Tetragonal NbMo2Cu from first principles

This crystal was modelled from NbMo2Ag (P4mm; itself made from Nb by substitution) by replacing Ag by Cu.

How was it computed?
The DFT code relaxed the cell in PBEsol, with the DFT code's soft PAW datasets, plane waves to 420 eV, Gaussian smearing of 0.1 eV. A copy was also relaxed with the machine-learned potential PET-OMat-S.

Computing times, on virtual CPUs of a shared Intel Xeon (Granite Rapids) server
Method | k-points | One run
PBEsol | 12×12×6 | 54 s on 1 CPU
r2SCAN | 12×12×6 | 2.4 min on 1 CPU
PET-OMat-S | n/a | under 1 s on 1 CPU
One run is the wall time to compute the 4-atom cell from scratch, at fixed geometry with those k-points, plus any analysis of its bands, orbitals and charges, which differs between methods.

The plasma energy is the unscreened one, from the bands' slopes on the Fermi surface, which was sampled on a fine grid of its own, and not on the k-mesh. It is not the plasmon's energy, which is shifted by transitions between bands. Among metals that have been measured, Drude fits to optical data mostly come within 10% of such values for simple and noble metals. They are up to about 40% lower for transition metals and their compounds, and lower still for strongly correlated ones. The mean over directions is a root mean square. The resistivity is only the part that phonons cause in a perfect, ordered crystal, by the Boltzmann equation with harmonic phonons and no thermal expansion. In tests, half of 39 compounds measured 1.2 to 2 times PBEsol's, in part from their defects. A third measured more, carbides often several times as much, and a few somewhat less. The mean over directions is the inverse of the mean conductivity, and is near a polycrystal's value.

What does the calculation predict?
Formation energy (eV/atom): PBEsol gives 0.107, PET-OMat-S gives 0.117
Volume per atom (Å³): PBEsol gives 14.96, PET-OMat-S gives 15.50
Resistivity from phonons at 300 K (mean over directions), in μΩ cm: PBEsol gives 19.9
Drude plasma energy (mean over directions), in eV: PBEsol gives 4.89

It has no band gap in PBEsol, and the states at the Fermi level are mainly Mo d and Nb d.

What is known of its stability?
At 0 K, PBEsol finds no imaginary vibration in a supercell of 72 atoms. In PBEsol it is unstable against its elements.

Where are the atoms?
The crystal is tetragonal, P4mm (No. 99), with a = 3.204 Å, c = 5.827 Å. Its sites are Nb 1a (0, 0, 0.509); Mo 1a (0, 0, 0.997), 1b (1/2, 1/2, 0.241); Cu 1b (1/2, 1/2, 0.753).